Relaxed structures: Cd4Hg3S6Se

Hydrostatic pressure was applied to Cd4Hg3S6Se. The atoms and the lattice relaxed at each pressure.

Cd4Hg3S6Se (R3m), relaxed in GAM (VASP):
{"group": "R3m", "cell": {"a": 4.296, "c": 73.724}, "sites": [["Cd", "3a", 0, 0, 0.0018], ["Cd", "3a", 0, 0, 0.4281], ["Cd", "3a", 0, 0, 0.7151], ["Cd", "3a", 0, 0, 0.8554], ["Hg", "3a", 0, 0, 0.142], ["Hg", "3a", 0, 0, 0.2882], ["Hg", "3a", 0, 0, 0.5695], ["S", "3a", 0, 0, 0.0371], ["S", "3a", 0, 0, 0.1776], ["S", "3a", 0, 0, 0.3239], ["S", "3a", 0, 0, 0.4633], ["S", "3a", 0, 0, 0.7503], ["S", "3a", 0, 0, 0.8908], ["Se", "3a", 0, 0, 0.6069]]}

Cd4Hg3S6Se (R3m), relaxed in HSE06 (our DFT code):
{"group": "R3m", "cell": {"a": 4.199, "c": 71.968}, "sites": [["Cd", "3a", 0, 0, 0.1442], ["Cd", "3a", 0, 0, 0.2852], ["Cd", "3a", 0, 0, 0.5717], ["Cd", "3a", 0, 0, 0.9988], ["Hg", "3a", 0, 0, 0.4302], ["Hg", "3a", 0, 0, 0.7122], ["Hg", "3a", 0, 0, 0.8578], ["S", "3a", 0, 0, 0.1087], ["S", "3a", 0, 0, 0.2497], ["S", "3a", 0, 0, 0.5362], ["S", "3a", 0, 0, 0.6767], ["S", "3a", 0, 0, 0.8221], ["S", "3a", 0, 0, 0.9633], ["Se", "3a", 0, 0, 0.3932]]}

Cd4Hg3S6Se (R3m), relaxed in HISS+SOC (our DFT code):
{"group": "R3m", "cell": {"a": 4.166, "c": 71.371}, "sites": [["Cd", "3a", 0, 0, 0.001], ["Cd", "3a", 0, 0, 0.4285], ["Cd", "3a", 0, 0, 0.7148], ["Cd", "3a", 0, 0, 0.8559], ["Hg", "3a", 0, 0, 0.1423], ["Hg", "3a", 0, 0, 0.2876], ["Hg", "3a", 0, 0, 0.5698], ["S", "3a", 0, 0, 0.0366], ["S", "3a", 0, 0, 0.1779], ["S", "3a", 0, 0, 0.323], ["S", "3a", 0, 0, 0.464], ["S", "3a", 0, 0, 0.7503], ["S", "3a", 0, 0, 0.8915], ["Se", "3a", 0, 0, 0.6068]]}

Cd4Hg3S6Se (R3m), at 1 GPa, relaxed in r2SCAN (our DFT code):
{"group": "R3m", "cell": {"a": 4.175, "c": 71.536}, "sites": [["Cd", "3a", 0, 0, 0.0014], ["Cd", "3a", 0, 0, 0.4282], ["Cd", "3a", 0, 0, 0.7149], ["Cd", "3a", 0, 0, 0.8557], ["Hg", "3a", 0, 0, 0.1422], ["Hg", "3a", 0, 0, 0.288], ["Hg", "3a", 0, 0, 0.5697], ["S", "3a", 0, 0, 0.0369], ["S", "3a", 0, 0, 0.1779], ["S", "3a", 0, 0, 0.3235], ["S", "3a", 0, 0, 0.4636], ["S", "3a", 0, 0, 0.7503], ["S", "3a", 0, 0, 0.8911], ["Se", "3a", 0, 0, 0.6067]]}

Cd4Hg3S6Se (R3m), at 1 GPa, relaxed in PBEsol (our DFT code):
{"group": "R3m", "cell": {"a": 4.138, "c": 70.917}, "sites": [["Cd", "3a", 0, 0, 0.0015], ["Cd", "3a", 0, 0, 0.4282], ["Cd", "3a", 0, 0, 0.7149], ["Cd", "3a", 0, 0, 0.8556], ["Hg", "3a", 0, 0, 0.1421], ["Hg", "3a", 0, 0, 0.2881], ["Hg", "3a", 0, 0, 0.5695], ["S", "3a", 0, 0, 0.0369], ["S", "3a", 0, 0, 0.1778], ["S", "3a", 0, 0, 0.3235], ["S", "3a", 0, 0, 0.4637], ["S", "3a", 0, 0, 0.7503], ["S", "3a", 0, 0, 0.8911], ["Se", "3a", 0, 0, 0.6067]]}

Cd4Hg3S6Se (R3m), at 1 GPa, relaxed in GAM (VASP):
{"group": "R3m", "cell": {"a": 4.265, "c": 73.193}, "sites": [["Cd", "3a", 0, 0, 0.0018], ["Cd", "3a", 0, 0, 0.4281], ["Cd", "3a", 0, 0, 0.7151], ["Cd", "3a", 0, 0, 0.8554], ["Hg", "3a", 0, 0, 0.142], ["Hg", "3a", 0, 0, 0.2883], ["Hg", "3a", 0, 0, 0.5695], ["S", "3a", 0, 0, 0.0371], ["S", "3a", 0, 0, 0.1776], ["S", "3a", 0, 0, 0.3239], ["S", "3a", 0, 0, 0.4633], ["S", "3a", 0, 0, 0.7503], ["S", "3a", 0, 0, 0.8908], ["Se", "3a", 0, 0, 0.6068]]}

Cd4Hg3S6Se (R3m), at 1 GPa, relaxed in HSE06 (our DFT code):
{"group": "R3m", "cell": {"a": 4.176, "c": 71.566}, "sites": [["Cd", "3a", 0, 0, 0.1442], ["Cd", "3a", 0, 0, 0.2852], ["Cd", "3a", 0, 0, 0.5717], ["Cd", "3a", 0, 0, 0.9987], ["Hg", "3a", 0, 0, 0.4303], ["Hg", "3a", 0, 0, 0.7122], ["Hg", "3a", 0, 0, 0.8578], ["S", "3a", 0, 0, 0.1087], ["S", "3a", 0, 0, 0.2497], ["S", "3a", 0, 0, 0.5362], ["S", "3a", 0, 0, 0.6767], ["S", "3a", 0, 0, 0.8221], ["S", "3a", 0, 0, 0.9633], ["Se", "3a", 0, 0, 0.3932]]}

Cd4Hg3S6Se (R3m), at 1 GPa, relaxed in HISS+SOC (our DFT code):
{"group": "R3m", "cell": {"a": 4.145, "c": 71.003}, "sites": [["Cd", "3a", 0, 0, 0.0011], ["Cd", "3a", 0, 0, 0.4285], ["Cd", "3a", 0, 0, 0.7148], ["Cd", "3a", 0, 0, 0.8559], ["Hg", "3a", 0, 0, 0.1423], ["Hg", "3a", 0, 0, 0.2877], ["Hg", "3a", 0, 0, 0.5697], ["S", "3a", 0, 0, 0.0366], ["S", "3a", 0, 0, 0.1779], ["S", "3a", 0, 0, 0.323], ["S", "3a", 0, 0, 0.464], ["S", "3a", 0, 0, 0.7504], ["S", "3a", 0, 0, 0.8915], ["Se", "3a", 0, 0, 0.6067]]}

Cd4Hg3S6Se (R3m), at 2 GPa, relaxed in r2SCAN (our DFT code):
{"group": "R3m", "cell": {"a": 4.153, "c": 71.168}, "sites": [["Cd", "3a", 0, 0, 0.0014], ["Cd", "3a", 0, 0, 0.4282], ["Cd", "3a", 0, 0, 0.7149], ["Cd", "3a", 0, 0, 0.8556], ["Hg", "3a", 0, 0, 0.1422], ["Hg", "3a", 0, 0, 0.2881], ["Hg", "3a", 0, 0, 0.5696], ["S", "3a", 0, 0, 0.0369], ["S", "3a", 0, 0, 0.1779], ["S", "3a", 0, 0, 0.3236], ["S", "3a", 0, 0, 0.4636], ["S", "3a", 0, 0, 0.7503], ["S", "3a", 0, 0, 0.8911], ["Se", "3a", 0, 0, 0.6067]]}

Cd4Hg3S6Se (R3m), at 2 GPa, relaxed in PBEsol (our DFT code):
{"group": "R3m", "cell": {"a": 4.118, "c": 70.559}, "sites": [["Cd", "3a", 0, 0, 0.0015], ["Cd", "3a", 0, 0, 0.4282], ["Cd", "3a", 0, 0, 0.7149], ["Cd", "3a", 0, 0, 0.8556], ["Hg", "3a", 0, 0, 0.1421], ["Hg", "3a", 0, 0, 0.2881], ["Hg", "3a", 0, 0, 0.5695], ["S", "3a", 0, 0, 0.0369], ["S", "3a", 0, 0, 0.1778], ["S", "3a", 0, 0, 0.3236], ["S", "3a", 0, 0, 0.4636], ["S", "3a", 0, 0, 0.7503], ["S", "3a", 0, 0, 0.8911], ["Se", "3a", 0, 0, 0.6066]]}

Cd4Hg3S6Se (R3m), at 2 GPa, relaxed in GAM (VASP):
{"group": "R3m", "cell": {"a": 4.238, "c": 72.722}, "sites": [["Cd", "3a", 0, 0, 0.0018], ["Cd", "3a", 0, 0, 0.4281], ["Cd", "3a", 0, 0, 0.7151], ["Cd", "3a", 0, 0, 0.8553], ["Hg", "3a", 0, 0, 0.1419], ["Hg", "3a", 0, 0, 0.2884], ["Hg", "3a", 0, 0, 0.5695], ["S", "3a", 0, 0, 0.0372], ["S", "3a", 0, 0, 0.1776], ["S", "3a", 0, 0, 0.324], ["S", "3a", 0, 0, 0.4634], ["S", "3a", 0, 0, 0.7503], ["S", "3a", 0, 0, 0.8907], ["Se", "3a", 0, 0, 0.6068]]}

Cd4Hg3S6Se (R3m), at 2 GPa, relaxed in HSE06 (our DFT code):
{"group": "R3m", "cell": {"a": 4.155, "c": 71.196}, "sites": [["Cd", "3a", 0, 0, 0.0013], ["Cd", "3a", 0, 0, 0.4283], ["Cd", "3a", 0, 0, 0.7148], ["Cd", "3a", 0, 0, 0.8558], ["Hg", "3a", 0, 0, 0.1422], ["Hg", "3a", 0, 0, 0.2879], ["Hg", "3a", 0, 0, 0.5697], ["S", "3a", 0, 0, 0.0368], ["S", "3a", 0, 0, 0.1779], ["S", "3a", 0, 0, 0.3233], ["S", "3a", 0, 0, 0.4638], ["S", "3a", 0, 0, 0.7503], ["S", "3a", 0, 0, 0.8913], ["Se", "3a", 0, 0, 0.6067]]}

Cd4Hg3S6Se (R3m), at 2 GPa, relaxed in HISS+SOC (our DFT code):
{"group": "R3m", "cell": {"a": 4.126, "c": 70.664}, "sites": [["Cd", "3a", 0, 0, 0.0011], ["Cd", "3a", 0, 0, 0.4284], ["Cd", "3a", 0, 0, 0.7148], ["Cd", "3a", 0, 0, 0.8558], ["Hg", "3a", 0, 0, 0.1423], ["Hg", "3a", 0, 0, 0.2877], ["Hg", "3a", 0, 0, 0.5697], ["S", "3a", 0, 0, 0.0367], ["S", "3a", 0, 0, 0.1779], ["S", "3a", 0, 0, 0.3231], ["S", "3a", 0, 0, 0.464], ["S", "3a", 0, 0, 0.7504], ["S", "3a", 0, 0, 0.8914], ["Se", "3a", 0, 0, 0.6067]]}

Cd4Hg3S6Se (R3m), at 4 GPa, relaxed in r2SCAN (our DFT code):
{"group": "R3m", "cell": {"a": 4.115, "c": 70.5}, "sites": [["Cd", "3a", 0, 0, 0.0014], ["Cd", "3a", 0, 0, 0.4282], ["Cd", "3a", 0, 0, 0.7149], ["Cd", "3a", 0, 0, 0.8556], ["Hg", "3a", 0, 0, 0.1421], ["Hg", "3a", 0, 0, 0.2882], ["Hg", "3a", 0, 0, 0.5696], ["S", "3a", 0, 0, 0.0369], ["S", "3a", 0, 0, 0.1779], ["S", "3a", 0, 0, 0.3236], ["S", "3a", 0, 0, 0.4636], ["S", "3a", 0, 0, 0.7503], ["S", "3a", 0, 0, 0.8911], ["Se", "3a", 0, 0, 0.6066]]}

Cd4Hg3S6Se (R3m), at 4 GPa, relaxed in PBEsol (our DFT code):
{"group": "R3m", "cell": {"a": 4.08, "c": 69.914}, "sites": [["Cd", "3a", 0, 0, 0.0015], ["Cd", "3a", 0, 0, 0.4282], ["Cd", "3a", 0, 0, 0.7149], ["Cd", "3a", 0, 0, 0.8556], ["Hg", "3a", 0, 0, 0.1421], ["Hg", "3a", 0, 0, 0.2882], ["Hg", "3a", 0, 0, 0.5695], ["S", "3a", 0, 0, 0.037], ["S", "3a", 0, 0, 0.1778], ["S", "3a", 0, 0, 0.3237], ["S", "3a", 0, 0, 0.4636], ["S", "3a", 0, 0, 0.7504], ["S", "3a", 0, 0, 0.8911], ["Se", "3a", 0, 0, 0.6066]]}

Cd4Hg3S6Se (R3m), at 4 GPa, relaxed in GAM (VASP):
{"group": "R3m", "cell": {"a": 4.188, "c": 71.878}, "sites": [["Cd", "3a", 0, 0, 0.1447], ["Cd", "3a", 0, 0, 0.2849], ["Cd", "3a", 0, 0, 0.5719], ["Cd", "3a", 0, 0, 0.9982], ["Hg", "3a", 0, 0, 0.4305], ["Hg", "3a", 0, 0, 0.7116], ["Hg", "3a", 0, 0, 0.8581], ["S", "3a", 0, 0, 0.1093], ["S", "3a", 0, 0, 0.2497], ["S", "3a", 0, 0, 0.5366], ["S", "3a", 0, 0, 0.676], ["S", "3a", 0, 0, 0.8224], ["S", "3a", 0, 0, 0.9628], ["Se", "3a", 0, 0, 0.3933]]}

Cd4Hg3S6Se (R3m), at 4 GPa, relaxed in HSE06 (our DFT code):
{"group": "R3m", "cell": {"a": 4.116, "c": 70.524}, "sites": [["Cd", "3a", 0, 0, 0.1443], ["Cd", "3a", 0, 0, 0.2852], ["Cd", "3a", 0, 0, 0.5717], ["Cd", "3a", 0, 0, 0.9987], ["Hg", "3a", 0, 0, 0.4303], ["Hg", "3a", 0, 0, 0.712], ["Hg", "3a", 0, 0, 0.8578], ["S", "3a", 0, 0, 0.1088], ["S", "3a", 0, 0, 0.2497], ["S", "3a", 0, 0, 0.5363], ["S", "3a", 0, 0, 0.6766], ["S", "3a", 0, 0, 0.8221], ["S", "3a", 0, 0, 0.9632], ["Se", "3a", 0, 0, 0.3933]]}

Cd4Hg3S6Se (R3m), at 4 GPa, relaxed in HISS+SOC (our DFT code):
{"group": "R3m", "cell": {"a": 4.091, "c": 70.044}, "sites": [["Cd", "3a", 0, 0, 0.0011], ["Cd", "3a", 0, 0, 0.4284], ["Cd", "3a", 0, 0, 0.7148], ["Cd", "3a", 0, 0, 0.8558], ["Hg", "3a", 0, 0, 0.1422], ["Hg", "3a", 0, 0, 0.2878], ["Hg", "3a", 0, 0, 0.5696], ["S", "3a", 0, 0, 0.0367], ["S", "3a", 0, 0, 0.1779], ["S", "3a", 0, 0, 0.3232], ["S", "3a", 0, 0, 0.464], ["S", "3a", 0, 0, 0.7504], ["S", "3a", 0, 0, 0.8914], ["Se", "3a", 0, 0, 0.6066]]}
